Relaxed structures: SnPtSe4

Sheets with different numbers of (100) layers were taken from layered SnPtSe4, stacked as in the bulk. Indices refer to the conventional cell of the ordered crystal (C2/m). On the hexagonal axes of the simpler crystal in which Sn and Pt aren't told apart, (100) is of the type {0001}. Each sheet stands free in vacuum, and its atoms and in-plane lattice relaxed.

SnPtSe4 (C2/m), relaxed in PBE+D3(BJ) (VASP):
{"group": "C2/m", "cell": {"a": 12.727, "b": 3.812, "c": 6.58, "beta": 120.64}, "sites": [["Pt", "2a", 0, 0, 0], ["Se", "4i", 0.1275, 0.5, 0.9793], ["Se", "4i", 0.1347, 0, 0.4438], ["Sn", "2d", 0, 0.5, 0.5]]}

A sheet of SnPtSe4 (C2/m), 1 layer, relaxed in PBE+D3(BJ) (VASP):
6
Lattice="6.5138 0 0 0 3.7703 0 0 0 15.9488" pbc="T T F"
Se 2.025 0 6.455
Se 5.567 1.885 6.578
Pt 0 0 7.974
Sn 3.257 1.885 7.974
Se 0.947 1.885 9.371
Se 4.489 0 9.494

A sheet of SnPtSe4 (C2/m), 2 layers, relaxed in PBE+D3(BJ) (VASP):
12
Lattice="6.5441 0 0 0 3.7894 0 0 0 21.4203" pbc="T T F"
Se 1.996 0 6.442
Se 5.6 1.895 6.587
Sn 3.25 1.895 7.926
Pt 6.527 0 7.993
Se 4.471 0 9.448
Se 0.964 1.895 9.375
Se 2.264 0 12.045
Se 5.301 1.895 11.972
Pt 3.245 1.895 13.428
Sn 6.522 0 13.495
Se 4.172 0 14.833
Se 1.232 1.895 14.979
